CdSbAlS4 (I-4)

This crystal was derived from CdBiGaS4 (I-4; itself made from MnGa2S4 by substitution) by replacing Bi by Sb, then replacing Ga by Al.

We optimised the atoms and lattice with plane-wave PBEsol in VASP, keeping the symmetry. We then ran mBJ (VASP) and revPBE (GPAW) on the result. For comparison we relaxed it with the machine-learned potential PET-OMAD-S.

Computing times, on virtual CPUs of a shared server
Method | k-points | One run
PBEsol (VASP) | 5×5×5 | not given
revPBE (GPAW) | 5×5×5 | 3.1 min on 2 CPUs
mBJ (VASP) | 5×5×5 | not given
PET-OMAD-S | n/a | under 1 s on 1 CPU
One run is the wall time to compute the 7-atom cell from scratch, at fixed geometry with those k-points, plus any analysis of its bands, orbitals and charges, which differs between methods.

A machine-learned potential finds that this structure, once disturbed, distorts and gains at least 34 meV per atom. The formation energy's elemental references include the S8 molecule. In PBEsol, the valence edge lies off the points of symmetry and was only roughly located, which at times puts the hole mass 10% or more off.

The crystal is tetragonal (I-4). Its primitive cell in fractional coordinates:
a, b, c = 6.915, 6.915, 6.915 Å; α, β, γ = 133.33°, 133.33°, 68.13°
S 0.3222 0.3658 0.4319
S 0.6342 0.0661 0.9564
S 0.1097 0.6778 0.0436
S 0.9339 0.8903 0.5681
Al 0.25 0.75 0.5
Cd 0.75 0.25 0.5
Sb 0.5 0.5 0

Al has 4 S at 2.27 Å; Cd has 4 S at 2.54 Å; Sb has 4 S at 2.65 Å.

Property | Method and value
Band gap (eV) | PBEsol gives 0.84, mBJ gives 1.40, revPBE gives 0.99
Formation energy (eV/atom) | PBEsol gives −0.514, PET-OMAD-S gives −0.517
Volume per atom (Å³) | PBEsol gives 24.56, PET-OMAD-S gives 24.61
Harmonic-mean electron mass (m_e) | PBEsol gives 0.471
Harmonic-mean hole mass (m_e) | PBEsol gives 0.76

In PBEsol the gap is indirect; the valence edge is mainly S p; the conduction edge is mainly Sb p and S p.

At 0 K, PET-OMAD-S finds it unstable against strain.